Crystal record: BaAu2GaSi (P4/nmm)

The starting structure is a calculated one from the Open Quantum Materials Database.

Structure relaxed by r2SCAN in our DFT code. Relaxed separately: PBEsol (our DFT code) and the machine-learned potential MACE-MPA-0.

Computing times, on virtual CPUs of a shared AMD EPYC server
Method | k-points | One run
r2SCAN (our DFT code) | 7×7×3 | 57 s on 1 CPU
r2SCAN (VASP) | 7×7×3 | not given
PBEsol (our DFT code) | 7×7×3 | 27 s on 1 CPU
r2SCAN+SOC (our DFT code) | 7×7×3 | 47 s on 2 CPUs
r2SCAN-L (VASP) | 7×7×3 | not given
MS-PBEl (VASP) | 7×7×3 | not given
HSE06 (our DFT code) | 7×7×3 | 47 s on 6 CPUs
MACE-MPA-0 | n/a | under 1 s on 1 CPU
One run is the wall time to compute the 10-atom cell from scratch, at fixed geometry with those k-points, plus any analysis of its bands, orbitals and charges, which differs between methods.

The density of states is a broadened average over interpolated bands, and can be 20% or more from the value at the Fermi level itself.

The crystal is tetragonal, P4/nmm (No. 129, origin choice 1), with a = 4.574 Å, c = 10.475 Å. Its sites are Si 2c (0, 1/2, 0.1217); Ga 2b (0, 0, 1/2); Ba 2c (1/2, 0, 0.2476); Au 2a (0, 0, 0), 2c (0, 1/2, 0.3657).

At 0 K, PBEsol finds no imaginary vibration at the zone centre.

Property | Method and value
Formation energy (eV/atom) | r2SCAN gives −0.562, PBEsol gives −0.575, MACE-MPA-0 gives −0.523
Volume per atom (Å³) | r2SCAN gives 21.91, PBEsol gives 21.26, MACE-MPA-0 gives 22.76
Bulk modulus (GPa) | PBEsol gives 86, MACE-MPA-0 gives 68
Density of states at E_F (states/eV per atom) | r2SCAN gives 0.42, PBEsol gives 0.45
Shear modulus (GPa) | PBEsol gives 35, MACE-MPA-0 gives 29
Debye temperature from elasticity (K) | PBEsol gives 228, MACE-MPA-0 gives 208
Highest phonon at Γ (cm⁻¹) | PBEsol gives 288, MACE-MPA-0 gives 246

It has no band gap in r2SCAN. It has none in HSE06 either.